Relaxed structures: Cs2SnGeI6

In Cs2SnGeI6, every Ge atom was replaced by Cd or Pb. Each began in the structure of Cs2SnGeI6, and the atoms and the lattice relaxed within its symmetry.

Cs2SnCdI6 (P4/m), held on the lattice of Cs2SnGeI6, relaxed in PBE (GPAW):
{"group": "P4/m", "cell": {"a": 8.597, "c": 6.246}, "sites": [["Cd", "1b", 0, 0, 0.5], ["Cs", "2e", 0, 0.5, 0], ["I", "1a", 0, 0, 0], ["I", "1c", 0.5, 0.5, 0], ["I", "4k", 0.1968, 0.2896, 0.5], ["Sn", "1d", 0.5, 0.5, 0.5]]}
